Relaxed structures: CdZn3Te4

In CdZn3Te4, every Zn atom was replaced by Be or Mg. Each began in the structure of CdZn3Te4, and the atoms and the lattice relaxed within its symmetry.

CdZn3Te4 (R3m), relaxed in AM05 (VASP):
{"group": "R3m", "cell": {"a": 4.375, "c": 43.101}, "sites": [["Cd", "3a", 0, 0, 0.8761], ["Te", "3a", 0, 0, 0.1833], ["Te", "3a", 0, 0, 0.4361], ["Te", "3a", 0, 0, 0.6886], ["Te", "3a", 0, 0, 0.9412], ["Zn", "3a", 0, 0, 0.1223], ["Zn", "3a", 0, 0, 0.3749], ["Zn", "3a", 0, 0, 0.6274]]}

CdZn3Te4 (R3m), relaxed in BEEF-vdW (VASP):
{"group": "R3m", "cell": {"a": 4.477, "c": 44.114}, "sites": [["Cd", "3a", 0, 0, 0.8761], ["Te", "3a", 0, 0, 0.1833], ["Te", "3a", 0, 0, 0.4361], ["Te", "3a", 0, 0, 0.6886], ["Te", "3a", 0, 0, 0.9412], ["Zn", "3a", 0, 0, 0.1223], ["Zn", "3a", 0, 0, 0.3749], ["Zn", "3a", 0, 0, 0.6275]]}

CdBe3Te4 (R3m), relaxed in r2SCAN (our DFT code):
{"group": "R3m", "cell": {"a": 4.135, "c": 41.378}, "sites": [["Be", "3a", 0, 0, 0.3695], ["Be", "3a", 0, 0, 0.6248], ["Be", "3a", 0, 0, 0.8804], ["Cd", "3a", 0, 0, 0.1223], ["Te", "3a", 0, 0, 0.0549], ["Te", "3a", 0, 0, 0.3105], ["Te", "3a", 0, 0, 0.5658], ["Te", "3a", 0, 0, 0.8217]]}

CdBe3Te4 (R3m), relaxed in PBEsol (our DFT code):
{"group": "R3m", "cell": {"a": 4.093, "c": 40.978}, "sites": [["Be", "3a", 0, 0, 0.3696], ["Be", "3a", 0, 0, 0.6249], ["Be", "3a", 0, 0, 0.8805], ["Cd", "3a", 0, 0, 0.1222], ["Te", "3a", 0, 0, 0.0548], ["Te", "3a", 0, 0, 0.3104], ["Te", "3a", 0, 0, 0.5658], ["Te", "3a", 0, 0, 0.8218]]}

CdBe3Te4 (R3m), relaxed in AM05 (VASP):
{"group": "R3m", "cell": {"a": 4.11, "c": 41.097}, "sites": [["Be", "3a", 0, 0, 0.1195], ["Be", "3a", 0, 0, 0.3751], ["Be", "3a", 0, 0, 0.6304], ["Cd", "3a", 0, 0, 0.8777], ["Te", "3a", 0, 0, 0.1783], ["Te", "3a", 0, 0, 0.4343], ["Te", "3a", 0, 0, 0.6896], ["Te", "3a", 0, 0, 0.9452]]}

CdMg3Te4 (R3m), relaxed in r2SCAN (our DFT code):
{"group": "R3m", "cell": {"a": 4.591, "c": 44.911}, "sites": [["Cd", "3a", 0, 0, 0.8754], ["Mg", "3a", 0, 0, 0.1243], ["Mg", "3a", 0, 0, 0.3749], ["Mg", "3a", 0, 0, 0.6253], ["Te", "3a", 0, 0, 0.1866], ["Te", "3a", 0, 0, 0.4373], ["Te", "3a", 0, 0, 0.6877], ["Te", "3a", 0, 0, 0.9386]]}

CdMg3Te4 (R3m), relaxed in PBEsol (our DFT code):
{"group": "R3m", "cell": {"a": 4.566, "c": 44.631}, "sites": [["Cd", "3a", 0, 0, 0.1247], ["Mg", "3a", 0, 0, 0.3749], ["Mg", "3a", 0, 0, 0.6251], ["Mg", "3a", 0, 0, 0.8755], ["Te", "3a", 0, 0, 0.0618], ["Te", "3a", 0, 0, 0.3124], ["Te", "3a", 0, 0, 0.5626], ["Te", "3a", 0, 0, 0.813]]}

CdMg3Te4 (R3m), relaxed in AM05 (VASP):
{"group": "R3m", "cell": {"a": 4.586, "c": 44.841}, "sites": [["Cd", "3a", 0, 0, 0.8753], ["Mg", "3a", 0, 0, 0.1245], ["Mg", "3a", 0, 0, 0.3749], ["Mg", "3a", 0, 0, 0.6251], ["Te", "3a", 0, 0, 0.1869], ["Te", "3a", 0, 0, 0.4374], ["Te", "3a", 0, 0, 0.6876], ["Te", "3a", 0, 0, 0.9382]]}

CdMg3Te4 (R3m), relaxed in BEEF-vdW (VASP):
{"group": "R3m", "cell": {"a": 4.648, "c": 45.462}, "sites": [["Cd", "3a", 0, 0, 0.8755], ["Mg", "3a", 0, 0, 0.124], ["Mg", "3a", 0, 0, 0.3749], ["Mg", "3a", 0, 0, 0.6255], ["Te", "3a", 0, 0, 0.1861], ["Te", "3a", 0, 0, 0.4372], ["Te", "3a", 0, 0, 0.6879], ["Te", "3a", 0, 0, 0.939]]}
